Magnetic moments of NaMnRuO4 (P4322)

The starting structure is that of LiCoNbO4 (P4322), with Co replaced by Mn, Li replaced by Na, and Nb replaced by Ru.

VASP relaxed the atoms and the lattice in PBE+U, with PBE PAW potentials (O, Na_pv, Mn_pv, Ru_pv), a 520 eV cutoff, Gaussian smearing of 0.05 eV, U = 3.9 eV on Mn d and 4×4×3 k-points along the computed cell's own vectors. r2SCAN was run once at that geometry, with no U, from the same starting spins. The spins are collinear and spin–orbit coupling is left out, so no moment has an orbital part. An atom's moment is the part within a sphere round it, so the atoms' moments needn't add up to the cell's. In a test, such moments on V to Ni lay typically 0.2 to 0.4 μB from measured ordered moments. In a test, a search of spin orders like the one below ended with antiparallel spins for three in four known antiferromagnets, and with parallel ones for seven in eight ferromagnets.

Computing times, on virtual CPUs of a shared server
Method | k-points | Work | Runs | Total CPU time
PBE+U (VASP) | 4×4×3 | 1 cell of 28 atoms, relaxed | 5 | 10 h
r2SCAN (VASP) | 4×4×3 | 1 cell of 28 atoms, fixed geometry | 1 | 67 min
A total includes any relaxation, mostly from another method's geometry, and further runs for band edges, spin states, other properties or references, whose cells and meshes can differ.

The PBE+U formation energy is against the pure elements, each relaxed by the same method but with no U on Mn. It includes the fitted corrections of Wang et al. (2021) that the Materials Project uses: −0.687 eV for each O and −1.668 eV for each Mn. In a test on known compounds, such values lay typically 0.05 eV per atom from measured enthalpies, and over 0.18 in one case of ten. It doesn't show whether the crystal is stable against other compounds.

The crystal is tetragonal (P4322). Its 28-atom cell in POSCAR format:
NaMnRuO4
1.0
6.3144 0 0
0 6.3144 0
0 0 8.5982
O Na Mn Ru
16 4 4 4
Direct
0.2875 0.9663 0.0222
0.7125 0.9663 0.9778
0.0337 0.7125 0.7278
0.9663 0.7125 0.2722
0.0337 0.2875 0.7722
0.9663 0.2875 0.2278
0.2875 0.0337 0.4778
0.7125 0.0337 0.5222
0.4854 0.7211 0.7686
0.5146 0.7211 0.2314
0.2789 0.5146 0.9814
0.7211 0.5146 0.0186
0.2789 0.4854 0.5186
0.7211 0.4854 0.4814
0.5146 0.2789 0.2686
0.4854 0.2789 0.7314
0.2495 0 0.75
0.7505 0 0.25
0 0.7505 0
0 0.2495 0.5
0.2537 0.2537 0.125
0.7463 0.2537 0.875
0.2537 0.7463 0.375
0.7463 0.7463 0.625
0.5 0.7556 0
0.2444 0.5 0.75
0.7556 0.5 0.25
0.5 0.2444 0.5

Spin moments in μB, in the same order of atoms:
PBE+U: −0.22 −0.22 −0.22 −0.22 −0.22 −0.22 −0.22 −0.22 −0.11 −0.11 −0.11 −0.11 −0.11 −0.11 −0.11 −0.11 0.00 0.00 0.00 0.00 4.42 4.42 4.42 4.42 −1.75 −1.75 −1.75 −1.75
r2SCAN: 0.28 0.28 0.28 0.28 0.28 0.28 0.28 0.28 0.16 0.16 0.16 0.16 0.16 0.16 0.16 0.16 0.00 0.00 0.00 0.00 4.47 4.47 4.47 4.47 2.16 2.16 2.16 2.16

Property | Method and value
Net spin moment of the 28-atom cell | PBE+U gives 8.00 μB, r2SCAN gives 31.99 μB
Formation energy | PBE+U gives −1.749 eV/atom
Volume | PBE+U gives 12.24 Å³ per atom

In PBE+U the state given has antiparallel spins that don't cancel, and a gap at the computed k-points. Its spins started with sizes of 5 μB on Mn and 2 μB on Ru. The crystal was first relaxed from a start with parallel spins, and two other patterns of signs were then tried at that geometry. The first state is the one given. The nearest other had antiparallel spins that cancel, and lay 64 meV per atom of Mn or Ru above it. An order that wasn't tried may lie lower. The relaxation kept the symmetry of the atoms and their starting spins. Any distortions of under 0.02 Å were then averaged out. r2SCAN reached another spin state than PBE+U did.